Relaxed structures: WAl2

In WAl2, every Al atom was replaced by Co or Ga. Each began in the structure of WAl2, and the atoms and the lattice relaxed within its symmetry.

WAl2 (Cmcm), relaxed in MS-B86bl (VASP):
{"group": "Cmcm", "cell": {"a": 3.731, "b": 13.18, "c": 3.687}, "sites": [["Al", "4c", 0, 0.2522, 0.25], ["Al", "4c", 0, 0.4289, 0.75], ["W", "4c", 0, 0.0948, 0.75]]}

WAl2 (Cmcm), relaxed in HSE12s (our DFT code):
{"group": "Cmcm", "cell": {"a": 3.684, "b": 13.221, "c": 3.67}, "sites": [["Al", "4c", 0, 0.2525, 0.25], ["Al", "4c", 0, 0.4308, 0.75], ["W", "4c", 0, 0.0962, 0.75]]}

WCo2 (Cmcm), relaxed in r2SCAN (our DFT code):
{"group": "Cmcm", "cell": {"a": 3.566, "b": 11.08, "c": 3.606}, "sites": [["Co", "4c", 0, 0.2493, 0.75], ["Co", "4c", 0, 0.4189, 0.25], ["W", "4c", 0, 0.0957, 0.25]]}

WCo2 (Cmcm), relaxed in PBEsol (our DFT code):
{"group": "Cmcm", "cell": {"a": 3.552, "b": 11.05, "c": 3.6}, "sites": [["Co", "4c", 0, 0.2483, 0.75], ["Co", "4c", 0, 0.4187, 0.25], ["W", "4c", 0, 0.0956, 0.25]]}

WCo2 (Cmcm), relaxed in MS-B86bl (VASP):
{"group": "Cmcm", "cell": {"a": 3.583, "b": 11.032, "c": 3.597}, "sites": [["Co", "4c", 0, 0.2502, 0.75], ["Co", "4c", 0, 0.4186, 0.25], ["W", "4c", 0, 0.095, 0.25]]}

WCo2 (Cmcm), relaxed in HSE06 (our DFT code):
{"group": "Cmcm", "cell": {"a": 3.586, "b": 10.984, "c": 3.573}, "sites": [["Co", "4c", 0, 0.2527, 0.25], ["Co", "4c", 0, 0.4196, 0.75], ["W", "4c", 0, 0.0958, 0.75]]}

WGa2 (Cmcm), relaxed in PBEsol (our DFT code):
{"group": "Cmcm", "cell": {"a": 3.628, "b": 13.575, "c": 3.631}, "sites": [["Ga", "4c", 0, 0.2517, 0.75], ["Ga", "4c", 0, 0.4341, 0.25], ["W", "4c", 0, 0.0991, 0.25]]}

WGa2 (Cmcm), relaxed in MS-B86bl (VASP):
{"group": "Cmcm", "cell": {"a": 3.651, "b": 13.556, "c": 3.637}, "sites": [["Ga", "4c", 0, 0.252, 0.25], ["Ga", "4c", 0, 0.4335, 0.75], ["W", "4c", 0, 0.0985, 0.75]]}

WGa2 (Cmcm), relaxed in HSE12s (our DFT code):
{"group": "Cmcm", "cell": {"a": 3.644, "b": 13.584, "c": 3.646}, "sites": [["Ga", "4c", 0, 0.2523, 0.75], ["Ga", "4c", 0, 0.4337, 0.25], ["W", "4c", 0, 0.0989, 0.25]]}

WGa2 (Cmcm), relaxed in HSE06 (our DFT code):
{"group": "Cmcm", "cell": {"a": 3.648, "b": 13.614, "c": 3.645}, "sites": [["Ga", "4c", 0, 0.2524, 0.25], ["Ga", "4c", 0, 0.4337, 0.75], ["W", "4c", 0, 0.0991, 0.75]]}

WGa2 (Cmcm), held on the lattice of WAl2, relaxed in r2SCAN (our DFT code):
{"group": "Cmcm", "cell": {"a": 3.707, "b": 13.194, "c": 3.68}, "sites": [["Ga", "4c", 0, 0.252, 0.25], ["Ga", "4c", 0, 0.4331, 0.75], ["W", "4c", 0, 0.0975, 0.75]]}

WGa2 (Cmcm), held on the lattice of WAl2, relaxed in PBEsol (our DFT code):
{"group": "Cmcm", "cell": {"a": 3.709, "b": 13.157, "c": 3.669}, "sites": [["Ga", "4c", 0, 0.2521, 0.25], ["Ga", "4c", 0, 0.4324, 0.75], ["W", "4c", 0, 0.0969, 0.75]]}

WGa2 (Cmcm), held on the lattice of WAl2, relaxed in MS-B86bl (VASP):
{"group": "Cmcm", "cell": {"a": 3.732, "b": 13.18, "c": 3.687}, "sites": [["Ga", "4c", 0, 0.2518, 0.25], ["Ga", "4c", 0, 0.4321, 0.75], ["W", "4c", 0, 0.0965, 0.75]]}

WGa2 (Cmcm), held on the lattice of WAl2, relaxed in HSE06 (our DFT code):
{"group": "Cmcm", "cell": {"a": 3.692, "b": 13.246, "c": 3.672}, "sites": [["Ga", "4c", 0, 0.2524, 0.25], ["Ga", "4c", 0, 0.4326, 0.75], ["W", "4c", 0, 0.0976, 0.75]]}
